Tetragonal Co5Pd4 from first principles

This crystal was built from Co5Pt4 (I4/mmm) by replacing Pt by Pd.

Method
The geometry is from r2SCAN (VASP, 500 eV cutoff) under symmetry constraints. Single-point runs followed with LDA (Quantum ESPRESSO). Values from PBEsol (VASP) and the machine-learned potential PET-OMat-S follow a separate relaxation.

Computing times, on virtual CPUs of a shared Intel Xeon server
Method | k-points | One run
r2SCAN (VASP) | 9×9×9 | not given
PBEsol (VASP) | 9×9×9 | not given
LDA (Quantum ESPRESSO) | 9×9×9 | 5.6 min on 16 CPUs
MS-B86bl (VASP) | 9×9×9 | not given
rSCAN (VASP) | 9×9×9 | not given
PET-OMat-S | n/a | under 1 s on 1 CPU
PBEsol+DMFT (w2dynamics) | 10×10×10 | not given
One run is the wall time to compute the 9-atom cell from scratch, at fixed geometry with those k-points, plus any analysis of its bands, orbitals and charges, which differs between methods. DMFT's k-points and times are for primitive cells, which can have fewer atoms, and one run covers its bands and all the iterations of its loop.

r2SCAN tends to overstate a metal's moments. Optical values are for the mean permittivity over polarisations, from direct transitions, broadened by 0.1 eV or more, and lack excitons, local fields and phonons. They have a k-mesh of their own (12×12×12), which can leave them a few per cent off. Free electrons have Gaussian fillings of 0.2 eV here, and an assumed damping of 0.1 eV. In tests on known metals, the reflectance of orange or red light was typically 5 points off, but up to 30 in coloured ones such as copper and gold. In tests on known crystals, the index and extinction at 193 nm were typically 0.1 off, and at times 0.6. The density of states is a broadened average over interpolated bands, and can be 20% or more from the value at the Fermi level itself. The spins were started parallel, and another order may lie lower.

Structure
The crystal is tetragonal (I4/mmm). Its primitive cell in extended XYZ format, in Å:
9
Lattice="-3.9079 3.9079 1.896 3.9079 -3.9079 1.896 3.9079 3.9079 -1.896" pbc="T T T"
Co 0 0 0
Co 2.69 2.69 0
Co 1.218 1.218 1.896
Co 1.218 -1.218 1.896
Co -1.218 1.218 1.896
Pd 2.517 0 0
Pd 5.299 0 0
Pd 0 2.517 0
Pd 0 5.299 0

Properties
Property | r2SCAN | PBEsol | PET-OMat-S | LDA
Formation energy (eV/atom) | −0.006 | 0.042 | 0.023 | n/a
Spin moment per atom (μB) | 1.22 | 1.14 | n/a | 1.16
Volume per atom (Å³) | 12.87 | 12.42 | 13.00 | n/a
Reflectance at 589 nm (%) | 68.2 | 72.5 | n/a | n/a
Refractive index at 589 nm | 2.43 | 2.17 | n/a | n/a
Extinction coefficient at 193 nm | 1.71 | 1.86 | n/a | n/a
Bulk modulus (GPa) | n/a | n/a | 154 | n/a
Density of states at E_F (states/eV per atom) | 0.77 | 0.94 | n/a | 0.97

It has no band gap in r2SCAN, and the states at the Fermi level are mainly Co d and Pd d. Dynamical mean-field theory (PBEsol+DMFT in w2dynamics; U = 7.3 eV and J = 0.88 eV on Co d; U = 5.1 eV and J = 0.7 eV on Pd d) describes the paramagnet at 600 K. Such results depend on U and J. The paramagnet is a metal whose quasiparticles are damped, so its mass enhancement is rough. It has a mass enhancement of 5.9 and unscreened d moments of up to 1.7 μB.

Stability
At 0 K, PET-OMat-S finds no imaginary vibration in a supercell of 72 atoms.